Crystal record: FeRu3PtNi3 (P-4m2)

FeRu3PtNi3 was modelled from FeCo3PtNi3 (P-4m2; itself made from Ni3Fe by substitution) by replacing Co by Ru.

How was it computed?
Structure relaxed by PBEsol in the program VASP. Also run on that structure: r2SCAN (our DFT code). Relaxed separately: the machine-learned potential PET-OMat-S and PBE (our DFT code).

Computing times, on virtual CPUs of a shared Intel Xeon (Granite Rapids) server
Method | k-points | One run
PBEsol (VASP) | 11×11×6 | not given
PBE (our DFT code) | 11×11×6 | 89 s on 6 CPUs
r2SCAN (our DFT code) | 11×11×6 | 4.9 min on 4 CPUs
PET-OMat-S | n/a | under 1 s on 1 CPU
One run is the wall time to compute the 8-atom cell from scratch, at fixed geometry with those k-points, plus any analysis of its bands, orbitals and charges, which differs between methods.

The density of states is a broadened average over interpolated bands, and can be 20% or more from the value at the Fermi level itself. The spins were started parallel, and another order may lie lower.

Where are the atoms?
The crystal is tetragonal (P-4m2). Its primitive cell in POSCAR format:
FeRu3PtNi3
1.0
0 2.6019 -2.6019
0 2.6019 2.6019
7.2061 0 0
Fe Ru Ni Pt
1 3 3 1
Direct
0 0 0.5
0 0.5 0.7371
0.5 0.5 0
0.5 0 0.2629
0.5 0 0.7359
0 0.5 0.2641
0.5 0.5 0.5
0 0 0

What does the calculation predict?
Formation energy (eV/atom): PBEsol gives 0.064, PET-OMat-S gives 0.070, PBE gives 0.060
Spin moment per atom (μB): PBEsol gives 0.32, r2SCAN gives 0.45, PBE gives 0.35
Volume per atom (Å³): PBEsol gives 12.20, PET-OMat-S gives 12.67, PBE gives 12.71
Bulk modulus (GPa): PET-OMat-S gives 214
Density of states at E_F (states/eV per atom): PBEsol gives 1.10, r2SCAN gives 1.02, PBE gives 1.17

It has no band gap in PBEsol, and the states at the Fermi level are mainly Ni d and Ru d.

What is known of its stability?
At 0 K, PET-OMat-S finds no imaginary vibration in a supercell of 32 atoms. In PBEsol it is unstable against its elements.